Relaxed structures: MgZn2O3

One point defect at a time was put into MgZn2O3: O vacancy (site 1 of 4); Mg vacancy (site 1 of 2). The perfect cell has 24 atoms. Its lattice was held, and the atoms relaxed.

A neutral O vacancy (site 1 of 4) in MgZn2O3 (R3), 24-atom cell, relaxed in PBEsol (Quantum ESPRESSO):
23
Lattice="-5.6266 0 0 2.8133 -4.8728 0 0 3.2485 10.3406" pbc="T T T"
O -2.813 -1.624 0.623
O 0 0 0.556
O 0 -3.249 0.715
Mg 0 0 2.55
Mg 0 -3.249 2.724
Zn -2.813 -1.624 2.655
O -1.904 -3.276 3.255
O 0.928 -1.586 3.255
O -1.838 -0.011 3.255
Zn 0.873 -1.472 5.243
Zn -1.711 -0.02 5.243
Zn -4.789 1.492 5.243
O -2.813 1.624 5.735
O -2.813 -1.624 5.793
Zn 0 0 7.489
Mg -2.813 1.624 7.734
Mg -2.813 -1.624 7.79
O 0.905 -1.59 8.317
O -1.829 0.011 8.317
O -4.703 1.579 8.317
Zn 0.904 -1.592 10.311
Zn -1.83 0.013 10.311
Zn 0.927 1.579 10.311

A neutral Mg vacancy (site 1 of 2) in MgZn2O3 (R3), 24-atom cell, spin-polarized, relaxed in PBEsol (Quantum ESPRESSO):
23
Lattice="-5.6266 0 0 2.8133 -4.8728 0 0 3.2485 10.3406" pbc="T T T"
Zn 0.914 -4.847 0.013
Zn -1.841 -3.241 0.013
Zn 0.927 -1.658 0.013
O 0 -3.249 0.495
O 0 0 0.546
O -2.813 -1.624 0.599
Mg 0 0 2.52
Zn -2.813 -1.624 2.596
O -2.088 -3.237 3.25
O 1.054 -1.446 3.25
O -1.779 -0.19 3.25
Zn -1.862 -3.233 5.139
Zn 0.945 -1.644 5.139
Zn -1.896 0.003 5.139
O -2.813 -1.624 5.839
O 0 0 5.801
O -2.813 1.624 5.797
Mg -2.813 -1.624 7.813
Zn 0 0 7.781
Mg -2.813 1.624 7.777
O 0.932 -1.632 8.368
O -1.879 0.009 8.368
O -4.679 1.623 8.368
